Relaxed structures: Au

Films of Au with (111) faces were cut to different thicknesses. Each has the bulk's composition, and bare surfaces. The in-plane lattice was held at the bulk's, and all atoms relaxed.

The (111) surface of Au (Im-3m), 4.8 Å film, relaxed in PBE (Quantum ESPRESSO):
5
Lattice="4.6648 0 0 -2.3324 4.0398 0 0 0 16.8128" pbc="T T F"
Au 2.332 1.347 6.991
Au 0 2.693 6.984
Au 0 0 8.406
Au 2.332 1.347 9.829
Au 0 2.693 9.822

The (111) surface of Au (Im-3m), 8.6 Å film, relaxed in PBE (Quantum ESPRESSO):
9
Lattice="4.6648 0 0 -2.3324 4.0398 0 0 0 20.6255" pbc="T T F"
Au 2.332 1.347 6.826
Au 0 2.693 7.315
Au 0 0 8.168
Au 2.332 1.347 9.579
Au 0 2.693 10.313
Au 0 0 11.047
Au 2.332 1.347 12.458
Au 0 2.693 13.311
Au 0 0 13.799

The (111) surface of Au (Im-3m), 12.4 Å film, relaxed in PBE (Quantum ESPRESSO):
13
Lattice="4.6648 0 0 -2.3324 4.0398 0 0 0 24.4383" pbc="T T F"
Au 2.332 1.347 6.738
Au 0 2.693 7.346
Au 0 0 8.149
Au 2.332 1.347 9.462
Au 0 2.693 10.365
Au 0 0 11.141
Au 2.332 1.347 12.219
Au 0 2.693 13.297
Au 0 0 14.074
Au 2.332 1.347 14.976
Au 0 2.693 16.289
Au 0 0 17.092
Au 2.332 1.347 17.701

The (111) surface of Au (Im-3m), 16.2 Å film, relaxed in PBE (Quantum ESPRESSO):
17
Lattice="4.6648 0 0 -2.3324 4.0398 0 0 0 28.251" pbc="T T F"
Au 2.332 1.347 6.72
Au 0 2.693 7.34
Au 0 0 8.189
Au 2.332 1.347 9.45
Au 0 2.693 10.314
Au 0 0 11.199
Au 2.332 1.347 12.243
Au 0 2.693 13.179
Au 0 0 14.126
Au 2.332 1.347 15.072
Au 0 2.693 16.008
Au 0 0 17.052
Au 2.332 1.347 17.937
Au 0 2.693 18.801
Au 0 0 20.062
Au 2.332 1.347 20.911
Au 0 2.693 21.531
